Tetragonal V5SiBi2 from first principles

The starting structure is that of Ti5SiSb2 (I4/mcm), with Ti replaced by V, and Sb replaced by Bi.

VASP relaxed the atoms and the lattice in PBE, with PBE PAW potentials (Si, V_pv, Bi), a 520 eV cutoff, Gaussian smearing of 0.1 eV and 6×6×6 k-points along the computed cell's own vectors. The spins are collinear and spin–orbit coupling is left out, so no moment has an orbital part. An atom's moment is the part within a sphere round it, so the atoms' moments needn't add up to the cell's. In a test, a search of spin orders like the one below ended with antiparallel spins for three in four known antiferromagnets, and with parallel ones for seven in eight ferromagnets.

Computing times, on virtual CPUs of a shared Intel Xeon server
Method | k-points | Work | Runs | Total CPU time
PBE (VASP) | 6×6×6 | 1 cell of 16 atoms, relaxed | 4 | 5 h
A total includes any relaxation, mostly from another method's geometry, and further runs for band edges, spin states, other properties or references, whose cells and meshes can differ.

The PBE formation energy is against the pure elements, each relaxed by the same method, and has no fitted corrections. In a test on known compounds, such values lay typically 0.05 eV per atom from measured enthalpies, and over 0.18 in one case of ten.

The crystal is tetragonal, I4/mcm (No. 140), with a = 10.293 Å, c = 4.931 Å. These and the sites are of the conventional cell, and the computed one has 16 atoms.

Element | Site | Position | Spin moment in PBE (μB)
Si | 4a | 0, 0, 1/4 | 0.00
V | 4b | 0, 1/2, 1/4 | 0.00
V | 16k | 0.0662, 0.2031, 0 | 0.00
Bi | 8h | 0.3322, 0.1678, 0 | 0.00

Property | Method and value
Net spin moment of the 16-atom cell | PBE gives 0.00 μB
Formation energy | PBE gives 0.093 eV/atom
Volume | PBE gives 16.32 Å³ per atom

In PBE the state given has no atom with a moment of 0.1 μB or more, and no gap or one of under 0.1 eV. Its spins started with sizes of 2.5 μB on V. The crystal was first relaxed from a start with parallel spins, and two other patterns of signs were then tried at that geometry. The first state is the one given. The nearest other had antiparallel spins that cancel, and lay within 1 meV per atom of V of it, above or below. So small a difference leaves the true order open. The relaxation kept the symmetry of the atoms and their starting spins. Any distortions of under 0.02 Å were then averaged out.

As the formation energy is positive, the crystal is unstable against its elements in this method.